Relaxed structures: Zr2TiSn2Se10

Sheets with different numbers of layers were taken from layered Zr2TiSn2Se10, stacked as in the bulk. Each sheet stands free in vacuum, and its atoms and in-plane lattice relaxed.

Zr2TiSn2Se10 (C2/m), relaxed in rVV10 (our DFT code):
{"group": "C2/m", "cell": {"a": 23.646, "b": 3.819, "c": 8.947, "beta": 105.59}, "sites": [["Se", "4i", 0.0223, 0.5, 0.2103], ["Se", "4i", 0.0772, 0, 0.5756], ["Se", "4i", 0.1122, 0, 0.0226], ["Se", "4i", 0.1803, 0.5, 0.3762], ["Se", "4i", 0.214, 0.5, 0.8341], ["Sn", "4i", 0.2003, 0, 0.6076], ["Ti", "2a", 0, 0, 0], ["Zr", "4i", 0.091, 0.5, 0.7969]]}

A sheet of Zr2TiSn2Se10 (C2/m), 1 layer, relaxed in HSE06+D3 (VASP):
15
Lattice="3.7467 0 0 -1.8734 16.2716 0 0 0 16.3068" pbc="T T F"
Se 0 4.313 6.352
Se 1.873 0.82 6.562
Se 1.873 7.612 6.568
Se 0 10.988 6.724
Se 1.873 14.111 6.816
Zr 1.873 3.128 7.824
Sn 0 6.481 8.12
Ti 0 0 8.153
Sn 1.873 9.79 8.187
Zr 0 13.144 8.483
Se 0 2.16 9.491
Se 1.873 5.284 9.583
Se 0 8.659 9.739
Se 0 15.452 9.745
Se 1.873 11.958 9.955

A sheet of Zr2TiSn2Se10 (C2/m), 1 layer, relaxed in rVV10 (our DFT code):
15
Lattice="3.8082 0 0 -1.9041 16.5578 0 0 0 16.3068" pbc="T T F"
Se 0 4.363 6.261
Se 1.904 0.791 6.51
Se 1.904 7.757 6.506
Se 0 11.253 6.73
Se 1.904 14.335 6.847
Zr 1.904 3.149 7.723
Sn 0 6.59 8.118
Ti 0 0 8.153
Sn 1.904 9.968 8.189
Zr 0 13.409 8.583
Se 0 2.223 9.46
Se 1.904 5.305 9.577
Se 0 8.801 9.801
Se 0 15.767 9.797
Se 1.904 12.195 10.046

A sheet of Zr2TiSn2Se10 (C2/m), 1 layer, relaxed in r2SCAN+D3(BJ) (our DFT code):
15
Lattice="3.7576 0 0 -1.8788 16.3279 0 0 0 16.3068" pbc="T T F"
Se 0 4.33 6.359
Se 1.879 0.836 6.563
Se 1.879 7.642 6.557
Se 0 11.022 6.711
Se 1.879 14.162 6.804
Zr 1.879 3.14 7.836
Sn 0 6.504 8.118
Ti 0 0 8.153
Sn 1.879 9.824 8.189
Zr 0 13.188 8.47
Se 0 2.166 9.503
Se 1.879 5.306 9.595
Se 0 8.686 9.75
Se 0 15.492 9.744
Se 1.879 11.998 9.947

A sheet of Zr2TiSn2Se10 (C2/m), 2 layers, relaxed in HSE06+D3 (VASP):
30
Lattice="3.746 0 0 -1.873 16.2704 0 0 0 22.432" pbc="T T F"
Se 0 4.289 6.321
Se 1.873 0.86 6.472
Se 1.873 7.57 6.473
Se 0 10.944 6.536
Se 1.873 14.147 6.615
Zr 1.873 3.123 7.813
Sn 0 6.467 8.048
Sn 1.873 9.782 8.035
Ti 1.873 16.267 8.041
Zr 0 13.135 8.243
Se 0 2.112 9.449
Se 1.873 5.301 9.541
Se 0 8.679 9.612
Se 0 15.394 9.591
Se 1.873 11.968 9.738
Se 1.873 14.197 12.694
Se 1.873 1.215 12.82
Se 0 10.77 12.841
Se 0 4.593 12.891
Se 1.873 7.782 12.983
Zr 0 13.03 14.189
Sn 0 0.112 14.397
Sn 1.873 3.427 14.384
Ti 1.873 9.898 14.391
Zr 0 6.771 14.619
Se 1.873 12.017 15.817
Se 0 15.221 15.895
Se 0 2.324 15.959
Se 0 9.034 15.96
Se 1.873 5.605 16.111

A sheet of Zr2TiSn2Se10 (C2/m), 2 layers, relaxed in rVV10 (our DFT code):
30
Lattice="3.8112 0 0 -1.9056 16.5914 0 0 0 22.432" pbc="T T F"
Se 0 4.345 6.388
Se 1.906 0.878 6.527
Se 1.906 7.707 6.528
Se 0 11.198 6.57
Se 1.906 14.441 6.655
Zr 1.906 3.159 7.876
Ti 0 0.009 8.138
Sn 1.906 9.992 8.11
Sn 0 6.595 8.179
Zr 0 13.429 8.308
Se 0 2.152 9.567
Se 1.906 5.352 9.694
Se 0 15.701 9.701
Se 0 8.87 9.771
Se 1.906 12.254 9.832
Se 1.906 14.426 12.6
Se 1.906 1.22 12.661
Se 0 4.737 12.738
Se 0 10.98 12.731
Se 1.906 7.937 12.865
Zr 0 13.252 14.124
Sn 0 0.097 14.322
Sn 1.906 3.494 14.253
Ti 1.906 10.081 14.294
Zr 0 6.93 14.556
Se 1.906 12.239 15.777
Se 0 2.382 15.904
Se 0 9.212 15.905
Se 0 15.482 15.862
Se 1.906 5.745 16.044

A sheet of Zr2TiSn2Se10 (C2/m), 2 layers, relaxed in r2SCAN+D3(BJ) (our DFT code):
30
Lattice="3.7569 0 0 -1.8785 16.3287 0 0 0 22.432" pbc="T T F"
Se 0 4.305 6.417
Se 1.878 7.602 6.529
Se 1.878 0.893 6.559
Se 0 10.986 6.583
Se 1.878 14.216 6.667
Zr 1.878 3.143 7.924
Ti 0 0.006 8.126
Sn 0 6.496 8.115
Sn 1.878 9.825 8.096
Zr 0 13.188 8.285
Se 0 2.122 9.556
Se 1.878 5.341 9.636
Se 0 8.719 9.687
Se 0 15.435 9.663
Se 1.878 12.018 9.788
Se 1.878 14.24 12.644
Se 1.878 1.21 12.745
Se 0 4.588 12.796
Se 0 10.823 12.769
Se 1.878 7.808 12.876
Zr 0 13.07 14.147
Sn 0 0.105 14.336
Sn 1.878 3.434 14.317
Ti 1.878 9.923 14.306
Zr 0 6.787 14.508
Se 1.878 12.043 15.765
Se 0 15.272 15.849
Se 0 2.328 15.903
Se 0 9.037 15.873
Se 1.878 5.625 16.015
